Relaxed structures: La2CuZnSi2

Films of La2CuZnSi2 with (11-20) faces were cut to different thicknesses. Each has the bulk's composition, and bare surfaces. The in-plane lattice was held at the bulk's, and all atoms relaxed.

The (11-20) surface of La2CuZnSi2 (P-6m2), 4.2 Å film, relaxed in r2SCAN:
12
Lattice="8.6955 0 0 0 7.2645 0 0 0 15.0826" pbc="T T F"
Zn 4.348 6.276 6.343
Cu 0 0.965 6.634
La 2.145 3.626 6.598
La 6.55 3.626 6.598
Si 0 5.942 6.587
Si 4.348 1.358 6.708
Cu 0 4.598 8.448
Si 4.348 4.99 8.375
Si 0 2.31 8.496
La 2.145 7.258 8.485
La 6.55 7.258 8.485
Zn 4.348 2.643 8.74

The (11-20) surface of La2CuZnSi2 (P-6m2), 4.2 Å film, relaxed in PBEsol:
12
Lattice="8.4926 0 0 0 7.2144 0 0 0 15.0826" pbc="T T F"
Zn 4.246 6.212 6.367
Si 0 5.916 6.539
Cu 0 0.994 6.628
La 2.075 3.588 6.628
La 6.417 3.588 6.628
Si 4.246 1.343 6.686
Si 4.246 4.951 8.396
Si 0 2.309 8.543
Cu 0 4.602 8.454
La 2.075 7.196 8.455
La 6.417 7.196 8.455
Zn 4.246 2.605 8.716

The (11-20) surface of La2CuZnSi2 (P-6m2), 6.2 Å film, relaxed in r2SCAN:
18
Lattice="8.6955 0 0 0 7.2645 0 0 0 17.1652" pbc="T T F"
Si 4.348 1.385 6.442
La 2.14 3.627 6.51
La 6.555 3.627 6.51
Si 0 5.871 6.493
Zn 4.348 6.249 6.496
Cu 0 0.933 6.775
La 2.153 0.028 8.583
La 6.542 0.028 8.583
Zn 4.348 2.432 8.583
Si 0 2.53 8.583
Cu 0 4.839 8.583
Si 4.348 4.873 8.583
Cu 0 0.933 10.39
Si 4.348 1.385 10.723
La 2.14 3.627 10.655
La 6.555 3.627 10.655
Si 0 5.871 10.672
Zn 4.348 6.249 10.669

The (11-20) surface of La2CuZnSi2 (P-6m2), 6.2 Å film, relaxed in PBEsol:
18
Lattice="8.4926 0 0 0 7.2144 0 0 0 17.1652" pbc="T T F"
Si 4.246 1.365 6.451
La 2.09 3.59 6.54
La 6.403 3.59 6.54
Si 0 5.858 6.495
Zn 4.246 6.179 6.509
Cu 0 0.964 6.767
La 2.101 0.026 8.583
La 6.392 0.026 8.583
Zn 4.246 2.402 8.583
Si 0 2.53 8.583
Cu 0 4.829 8.583
Si 4.246 4.811 8.583
Cu 0 0.964 10.398
La 2.09 3.59 10.625
La 6.403 3.59 10.625
Si 4.246 1.365 10.715
Si 0 5.858 10.67
Zn 4.246 6.179 10.656

The (11-20) surface of La2CuZnSi2 (P-6m2), 8.3 Å film, relaxed in r2SCAN:
24
Lattice="8.6955 0 0 0 7.2645 0 0 0 19.2478" pbc="T T F"
Si 4.348 1.385 6.518
La 2.126 3.609 6.518
La 6.569 3.609 6.518
Zn 4.348 6.275 6.482
Si 0 5.871 6.597
Cu 0 0.94 6.732
Si 0 2.468 8.535
Si 4.348 4.851 8.492
La 2.131 0.021 8.586
La 6.565 0.021 8.586
Zn 4.348 2.437 8.645
Cu 0 4.835 8.684
Cu 0 1.202 10.564
Zn 4.348 6.069 10.603
La 2.131 3.653 10.662
La 6.565 3.653 10.662
Si 0 6.101 10.713
Si 4.348 1.219 10.755
Cu 0 4.573 12.516
Si 0 2.239 12.651
Si 4.348 5.017 12.73
La 2.126 7.241 12.73
La 6.569 7.241 12.73
Zn 4.348 2.643 12.765

The (11-20) surface of La2CuZnSi2 (P-6m2), 8.3 Å film, relaxed in PBEsol:
24
Lattice="8.4926 0 0 0 7.2144 0 0 0 19.2478" pbc="T T F"
Si 4.246 1.388 6.523
Zn 4.246 6.232 6.514
La 2.065 3.578 6.555
La 6.427 3.578 6.555
Si 0 5.845 6.59
Cu 0 0.955 6.736
Si 4.246 4.8 8.498
La 2.081 0.015 8.593
La 6.411 0.015 8.593
Si 0 2.454 8.558
Zn 4.246 2.405 8.657
Cu 0 4.806 8.678
Cu 0 1.199 10.57
Zn 4.246 6.012 10.591
La 2.081 3.623 10.655
La 6.411 3.623 10.655
Si 0 6.061 10.689
Si 4.246 1.193 10.75
Cu 0 4.562 12.511
Si 0 2.238 12.658
Zn 4.246 2.624 12.734
Si 4.246 4.995 12.725
La 2.065 7.185 12.693
La 6.427 7.185 12.693
